Relaxed structures: CaPdPb

One point defect at a time was put into CaPdPb: Pd vacancy (next to 3 Ca and 6 Pb); Ca-on-Pd antisite (next to 6 Ca and 3 Pb). The perfect cell has 27 atoms. Its lattice was held, and the atoms relaxed.

CaPdPb (P-62m), relaxed in r2SCAN (VASP):
{"group": "P-62m", "cell": {"a": 7.925, "c": 3.861}, "sites": [["Ca", "3g", 0, 0.6018, 0.5], ["Pb", "3f", 0, 0.2714, 0], ["Pd", "1b", 0, 0, 0.5], ["Pd", "2c", "1/3", "2/3", 0]]}

CaPdPb (started in P-62m), relaxed in PBEsol (VASP):
{"group": "P31m", "cell": {"a": 7.861, "c": 3.807}, "sites": [["Ca", "3c", 0, 0.3992, 0.5], ["Pb", "3c", 0, 0.7294, 0], ["Pd", "1a", 0, 0, 0.4999], ["Pd", "2b", "1/3", "2/3", 0.0001]]}

A neutral Pd vacancy (next to 3 Ca and 6 Pb) in CaPdPb (P-62m), 27-atom cell, relaxed in r2SCAN (VASP):
{"group": "R3m", "cell": {"a": 13.726, "c": 11.583}, "sites": [["Ca", "9b", 0.0602, 0.5301, 0.8333], ["Ca", "9b", 0.069, 0.5345, 0.1634], ["Ca", "9b", 0.0714, 0.5357, 0.5031], ["Pb", "9b", 0.1735, 0.0868, 0.6676], ["Pb", "9b", 0.1783, 0.0892, 0.3212], ["Pb", "9b", 0.1814, 0.0907, 0.0108], ["Pd", "3a", 0, 0, 0.4887], ["Pd", "3a", 0, 0, 0.847], ["Pd", "18c", 0.0004, 0.3319, 0.6666]]}

A neutral Pd vacancy (next to 3 Ca and 6 Pb) in CaPdPb (P-62m), 27-atom cell, relaxed in PBEsol (VASP):
{"group": "R3m", "cell": {"a": 13.616, "c": 11.421}, "sites": [["Ca", "9b", 0.0568, 0.5284, 0.8328], ["Ca", "9b", 0.0681, 0.534, 0.1636], ["Ca", "9b", 0.0705, 0.5352, 0.5033], ["Pb", "9b", 0.1725, 0.0862, 0.6684], ["Pb", "9b", 0.1755, 0.0877, 0.3189], ["Pb", "9b", 0.1791, 0.0896, 0.0122], ["Pd", "3a", 0, 0, 0.4893], ["Pd", "3a", 0, 0, 0.847], ["Pd", "18c", 0.0004, 0.3318, 0.6666]]}

A neutral Ca-on-Pd antisite (next to 6 Ca and 3 Pb) in CaPdPb (P-62m), 27-atom cell, relaxed in r2SCAN (VASP):
{"group": "R3", "cell": {"a": 13.726, "c": 11.583}, "sites": [["Ca", "3a", 0, 0, 0.4005], ["Ca", "9b", 0.0672, 0.8717, 0.8298], ["Ca", "9b", 0.0714, 0.8639, 0.1657], ["Ca", "9b", 0.0823, 0.8419, 0.5049], ["Pb", "9b", 0.1732, 0.419, 0.9967], ["Pb", "9b", 0.1836, 0.4316, 0.6738], ["Pb", "9b", 0.1855, 0.4331, 0.3161], ["Pd", "3a", 0, 0, 0.0094], ["Pd", "3a", 0, 0, 0.6421], ["Pd", "9b", 0.0049, 0.671, 0.9997], ["Pd", "9b", 0.0092, 0.3412, 0.4959]]}

A neutral Ca-on-Pd antisite (next to 6 Ca and 3 Pb) in CaPdPb (P-62m), 27-atom cell, relaxed in PBEsol (VASP):
{"group": "R3", "cell": {"a": 13.616, "c": 11.421}, "sites": [["Ca", "3a", 0, 0, 0.0621], ["Ca", "9b", 0.0653, 0.8713, 0.4962], ["Ca", "9b", 0.07, 0.8631, 0.8329], ["Ca", "9b", 0.0805, 0.8424, 0.1717], ["Pb", "9b", 0.172, 0.4172, 0.6637], ["Pb", "9b", 0.1827, 0.431, 0.3407], ["Pb", "9b", 0.1841, 0.432, 0.983], ["Pd", "3a", 0, 0, 0.3077], ["Pd", "3a", 0, 0, 0.6773], ["Pd", "9b", 0.0002, 0.6626, 0.3333], ["Pd", "9b", 0.0102, 0.3415, 0.1626]]}
